Relaxed structures: Co3Al4

In Co3Al4, every Co atom was replaced by Ni, Ru or Rh. Each began in the structure of Co3Al4, and the atoms and the lattice relaxed within its symmetry.

Co3Al4 (Cm), relaxed in PBE (CP2K):
{"group": "Cm", "cell": {"a": 8.777, "b": 2.727, "c": 7.648, "beta": 91.58}, "sites": [["Al", "2a", 0.0145, 0, 0.0003], ["Al", "2a", 0.1068, 0, 0.48], ["Al", "2a", 0.2469, 0.5, 0.2119], ["Al", "2a", 0.2767, 0, 0.7838], ["Co", "2a", 0.0478, 0.5, 0.7416], ["Co", "2a", 0.3374, 0.5, 0.5252], ["Co", "2a", 0.4699, 0, 0.2571]]}

Ni3Al4 (Cm), relaxed in PBE (CP2K):
{"group": "Cm", "cell": {"a": 8.793, "b": 2.798, "c": 7.553, "beta": 90.69}, "sites": [["Al", "2a", 0.0161, 0, 0.0017], ["Al", "2a", 0.1075, 0, 0.4764], ["Al", "2a", 0.2432, 0.5, 0.1987], ["Al", "2a", 0.2811, 0, 0.7946], ["Ni", "2a", 0.0547, 0.5, 0.7395], ["Ni", "2a", 0.3342, 0.5, 0.5299], ["Ni", "2a", 0.4631, 0, 0.2592]]}

Ru3Al4 (Cm), relaxed in PBEsol (VASP):
{"group": "Cm", "cell": {"a": 9.059, "b": 2.874, "c": 7.834, "beta": 93.62}, "sites": [["Al", "2a", 0.0088, 0, 0.9983], ["Al", "2a", 0.1128, 0, 0.4834], ["Al", "2a", 0.2421, 0.5, 0.2051], ["Al", "2a", 0.2787, 0, 0.7887], ["Ru", "2a", 0.0495, 0.5, 0.7445], ["Ru", "2a", 0.3402, 0.5, 0.5205], ["Ru", "2a", 0.4679, 0, 0.2596]]}

Ru3Al4 (Cm), relaxed in PBE (CP2K):
{"group": "Cm", "cell": {"a": 9.118, "b": 2.916, "c": 7.918, "beta": 93.85}, "sites": [["Al", "2a", 0.0097, 0, 0.9982], ["Al", "2a", 0.1107, 0, 0.4845], ["Al", "2a", 0.2431, 0.5, 0.2055], ["Al", "2a", 0.2794, 0, 0.7876], ["Ru", "2a", 0.0508, 0.5, 0.7463], ["Ru", "2a", 0.3374, 0.5, 0.52], ["Ru", "2a", 0.4689, 0, 0.2579]]}

Rh3Al4 (Cm), relaxed in PBE (CP2K):
{"group": "Cm", "cell": {"a": 9.127, "b": 2.898, "c": 8.062, "beta": 92.3}, "sites": [["Al", "2a", 0.0188, 0, 0.9988], ["Al", "2a", 0.0995, 0, 0.4794], ["Al", "2a", 0.2463, 0.5, 0.2193], ["Al", "2a", 0.2818, 0, 0.7805], ["Rh", "2a", 0.0556, 0.5, 0.7493], ["Rh", "2a", 0.3274, 0.5, 0.5274], ["Rh", "2a", 0.4707, 0, 0.2452]]}

Ru3Al4 (Cm), held on the lattice of Co3Al4, relaxed in PBEsol (VASP):
{"group": "Cm", "cell": {"a": 8.695, "b": 2.7, "c": 7.563, "beta": 91.51}, "sites": [["Al", "2a", 0.008, 0, 0.9982], ["Al", "2a", 0.1194, 0, 0.4729], ["Al", "2a", 0.2369, 0.5, 0.1864], ["Al", "2a", 0.2786, 0, 0.8126], ["Ru", "2a", 0.0495, 0.5, 0.7383], ["Ru", "2a", 0.3443, 0.5, 0.5293], ["Ru", "2a", 0.4633, 0, 0.2622]]}

Ru3Al4 (Cm), held on the lattice of Co3Al4, relaxed in PBE (CP2K):
{"group": "Cm", "cell": {"a": 8.778, "b": 2.728, "c": 7.644, "beta": 91.59}, "sites": [["Al", "2a", 0.0084, 0, 0.9981], ["Al", "2a", 0.1177, 0, 0.4744], ["Al", "2a", 0.2372, 0.5, 0.1886], ["Al", "2a", 0.2795, 0, 0.8103], ["Ru", "2a", 0.0504, 0.5, 0.7406], ["Ru", "2a", 0.3428, 0.5, 0.5279], ["Ru", "2a", 0.464, 0, 0.2602]]}
